Computed properties of CsKNa10As4 (C2/m)

CsKNa10As4 was built from RbNa5As2 (Immm) by replacing Rb by Cs, then replacing 50% of the Cs by K in an ordered pattern.

Method
Structure relaxed by PBEsol in the program GPAW. Also run on that structure: the hybrid HSE06 (VASP). Relaxed separately: the machine-learned potential MACE-MPA-0 and r2SCAN (VASP).

Computing times, on virtual CPUs of a shared Intel Xeon server
Method | k-points | One run
PBEsol (GPAW) | 4×4×3 | 3.9 min on 4 CPUs
r2SCAN (VASP) | 4×4×3 | not given
SCAN+rVV10 (VASP) | 4×4×3 | not given
r2SCAN0 (VASP) | 2×2×2 | not given
HSE06 (VASP) | 2×2×2 | not given
MACE-MPA-0 | n/a | under 1 s on 1 CPU
One run is the wall time to compute the 16-atom cell from scratch, at fixed geometry with those k-points, plus any analysis of its bands, orbitals and charges, which differs between methods.

Structure
The crystal is monoclinic (C2/m). Its primitive cell in extended XYZ format, in Å:
16
Lattice="-2.4814 -5.6937 4.4653 2.4814 5.6937 4.4653 -9.9329 0.0033 0" pbc="T T T"
Na 0 0 4.465
Na -4.966 0.002 4.465
Na -2.475 -2.22 6.037
Na -7.457 -2.2 6.047
Na -2.476 2.204 2.884
Na -7.458 2.223 2.893
Na -2.475 -2.22 2.893
Na -7.457 -2.2 2.884
Na -2.476 2.204 6.047
Na -7.458 2.223 6.037
As -4.952 -2.816 4.465
As -9.946 -2.823 4.465
As 0.013 2.827 4.465
As -4.981 2.819 4.465
K 0 0 0
Cs -4.966 0.002 0

Properties
Property | Method and value
Band gap (eV) | PBEsol gives 0.00, HSE06 gives 0.34, r2SCAN gives 0.23
Formation energy (eV/atom) | PBEsol gives −0.350, MACE-MPA-0 gives −0.365, r2SCAN gives −0.499
Volume per atom (Å³) | PBEsol gives 31.57, MACE-MPA-0 gives 32.50, r2SCAN gives 32.02
Bulk modulus (GPa) | MACE-MPA-0 gives 17

It has no band gap in PBEsol.

Stability
At 0 K, MACE-MPA-0 finds no imaginary vibration in a supercell of 64 atoms.